Relaxed structures: Fe2Pt

One point defect at a time was put into Fe2Pt: Fe vacancy (site 2 of 2); Pt-on-Fe antisite (site 2 of 2). The perfect cell has 24 atoms. Its lattice was held, and the atoms relaxed.

Fe2Pt (Pnma), spin-polarized, relaxed in PBEsol:
{"group": "Pnma", "cell": {"a": 5.234, "b": 3.705, "c": 7.912}, "sites": [["Fe", "4c", 0.1199, 0.75, 0.0776], ["Fe", "4c", 0.1353, 0.75, 0.742], ["Pt", "4c", 0.1268, 0.75, 0.4085]]}

A neutral Fe vacancy (site 2 of 2) in Fe2Pt (Pnma), 24-atom cell, spin-polarized, relaxed in PBEsol:
23
Lattice="-5.2345 3.7051 0 5.2345 3.7051 0 0 -3.7051 -7.9121" pbc="T T T"
Fe -0.643 -0.902 -7.282
Fe -0.643 2.755 -7.282
Pt -3.278 -0.911 -7.164
Pt 1.957 -0.941 -7.164
Fe 3.286 0.926 -5.996
Fe -4.543 0.926 -5.923
Fe 0.621 0.926 -5.875
Pt -0.714 -0.916 -4.693
Pt -0.714 2.769 -4.693
Fe 1.974 2.724 -4.584
Fe -3.26 2.833 -4.584
Fe -1.981 0.926 -3.354
Fe 3.252 0.926 -3.276
Pt 0.695 4.631 -3.301
Pt 0.638 0.926 -3.239
Fe -0.67 2.792 -2.024
Fe 4.565 2.766 -2.024
Fe -3.305 2.778 -1.921
Fe 1.929 2.779 -1.921
Pt -1.927 4.631 -0.666
Pt 3.313 4.631 -0.716
Fe 0.679 0.926 -0.648
Fe 0.675 4.631 -0.618

A neutral Fe vacancy (site 2 of 2) in Fe2Pt (Pnma), 24-atom cell, spin-polarized, relaxed in r2SCAN (doubtful: the cells may differ in a second way, such as a distortion that only some of them made, so their differences needn't come from the stated change):
23
Lattice="-5.2993 3.7929 0 5.2993 3.7929 0 0 -3.7929 -7.9804" pbc="T T T"
Pt -3.476 -0.953 -7.338
Pt 1.823 -0.943 -7.338
Fe -0.818 -0.906 -7.2
Fe -0.818 2.802 -7.2
Fe -4.817 0.948 -6.061
Fe 0.44 0.948 -5.963
Fe 3.116 0.948 -5.958
Fe 1.92 2.826 -4.774
Fe -3.379 2.863 -4.774
Pt -0.789 -0.963 -4.614
Pt -0.789 2.859 -4.614
Pt 0.82 4.741 -3.38
Fe -1.899 0.948 -3.328
Pt 0.756 0.948 -3.325
Fe 3.403 0.948 -3.23
Fe -3.113 2.832 -2.052
Fe 2.186 2.858 -2.052
Fe 4.84 2.835 -1.927
Fe -0.459 2.854 -1.927
Fe 0.739 0.948 -0.727
Fe 0.732 4.741 -0.684
Pt -1.916 4.741 -0.62
Pt 3.431 4.741 -0.631

A neutral Pt-on-Fe antisite (site 2 of 2) in Fe2Pt (Pnma), 24-atom cell, spin-polarized, relaxed in PBEsol:
24
Lattice="-5.2345 3.7051 0 5.2345 3.7051 0 0 -3.7051 -7.9121" pbc="T T T"
Fe -0.653 -0.914 -7.297
Fe -0.653 2.766 -7.297
Pt -3.326 -0.957 -7.221
Pt 1.908 -0.896 -7.221
Fe 3.309 0.926 -6.001
Fe -4.579 0.926 -5.929
Pt -1.963 0.926 -5.906
Fe 0.697 0.926 -5.865
Pt -0.637 -0.97 -4.649
Fe 2.002 2.731 -4.574
Fe -3.233 2.827 -4.574
Pt -0.637 2.823 -4.649
Fe -1.957 0.926 -3.3
Fe 3.263 0.926 -3.315
Pt 0.71 4.631 -3.252
Pt 0.672 0.926 -3.228
Fe -0.678 2.787 -2.025
Fe 4.556 2.77 -2.025
Fe -3.31 2.785 -1.927
Fe 1.924 2.773 -1.927
Pt -1.962 4.631 -0.737
Fe 0.636 4.631 -0.654
Pt 3.289 4.631 -0.725
Fe 0.624 0.926 -0.647

A neutral Pt-on-Fe antisite (site 2 of 2) in Fe2Pt (Pnma), 24-atom cell, spin-polarized, relaxed in r2SCAN:
24
Lattice="-5.2993 3.7929 0 5.2993 3.7929 0 0 -3.7929 -7.9804" pbc="T T T"
Fe -0.686 -0.93 -7.401
Fe -0.686 2.827 -7.401
Pt -3.371 -0.98 -7.25
Pt 1.928 -0.917 -7.25
Fe 3.415 0.948 -6.099
Fe -4.568 0.948 -5.953
Pt -1.937 0.948 -5.986
Fe 0.762 0.948 -5.865
Pt -0.572 -0.996 -4.733
Pt -0.572 2.893 -4.733
Fe 2.106 2.804 -4.565
Fe -3.193 2.885 -4.565
Fe -1.955 0.948 -3.379
Fe 3.319 0.948 -3.392
Pt 0.723 4.741 -3.254
Pt 0.686 0.948 -3.221
Fe 4.549 2.836 -2.081
Fe -0.751 2.854 -2.081
Fe 1.903 2.839 -1.913
Fe -3.396 2.85 -1.913
Pt -2.065 4.741 -0.77
Pt 3.254 4.741 -0.768
Fe 0.545 0.948 -0.586
Fe 0.561 4.741 -0.608
